MoGa3 (R-3m)

MoGa3 was built from WB3 (R-3m) by replacing W by Mo, then replacing B by Ga.

Method
Structure relaxed by r2SCAN in our DFT code. Also run on that structure: RPA@r2SCAN (VASP). Relaxed separately: the hybrid HSE06 (our DFT code).

Computing times, on virtual CPUs of a shared AMD EPYC server
Method | k-points | One run
r2SCAN (our DFT code) | 8×8×8 | 46 s on 1 CPU
r2SCAN (VASP) | 8×8×8 | not given
SCAN (VASP) | 8×8×8 | not given
HSE06 (our DFT code) | 8×8×8 | 1.7 min on 8 CPUs
HISS (our DFT code) | 8×8×8 | 1.8 min on 8 CPUs
RPA@r2SCAN (VASP) | n/a | not given
PBEsol+DMFT (w2dynamics) | 8×8×8 | not given
One run is the wall time to compute the 8-atom cell from scratch, at fixed geometry with those k-points, plus any analysis of its bands, orbitals and charges, which differs between methods. The RPA's time for a cell covers about twenty starts of its program, on the primitive cell and several k-meshes, which count as one run. DMFT's k-points and times are for primitive cells, which can have fewer atoms, and one run covers its bands and all the iterations of its loop.

The cell's proportions changed by 54% as it relaxed. A machine-learned potential finds that this structure, once disturbed, distorts and gains at least 132 meV per atom. The RPA's numerical error is about 5 meV per atom in a crystal with a clear gap and 15 in one without, or at times three times that, so it doesn't resolve smaller differences. HSE06 tends to make a metal's bands too wide and its moments too large, so a GGA is often nearer to measurement. The density of states is a broadened average over interpolated bands, and can be 20% or more from the value at the Fermi level itself.

Structure
The crystal is trigonal (R-3m). Its primitive cell in extended XYZ format, in Å:
8
Lattice="3.6336 2.0979 2.8397 -3.6336 2.0979 2.8397 0 -4.1957 2.8397" pbc="T T T"
Ga -1.196 2.098 2.84
Ga 1.196 2.098 2.84
Ga -1.219 -2.085 2.84
Ga -2.415 -0.013 2.84
Ga 2.415 -0.013 2.84
Ga 1.219 -2.085 2.84
Mo 0 0 1.481
Mo 0 0 7.038

Properties
Formation energy (eV/atom): r2SCAN gives 0.033, HSE06 gives 0.056, RPA@r2SCAN gives 0.009
Volume per atom (Å³): r2SCAN gives 16.24, HSE06 gives 16.24
Density of states at E_F (states/eV per atom): r2SCAN gives 0.46, HSE06 gives 0.38
Highest phonon at Γ (cm⁻¹): r2SCAN gives 299, HSE06 gives 304

It has no band gap in r2SCAN, and the states at the Fermi level are mainly Mo d. It has none in HSE06 or HISS either. VdW-DF2 in the program VASP disagrees on the volume per atom, giving 18.26 Å³. Dynamical mean-field theory (PBEsol+DMFT in w2dynamics; U = 3.2 eV and J = 0.53 eV on Mo d) describes the paramagnet at 600 K. Such results depend on U and J. The paramagnet is a Fermi liquid. It has a mass enhancement of 1.1 and no large unscreened d moment.

Stability
At 0 K, r2SCAN finds it unstable, with imaginary vibration at the zone centre (down to 47i cm⁻¹). In r2SCAN it is unstable against its elements.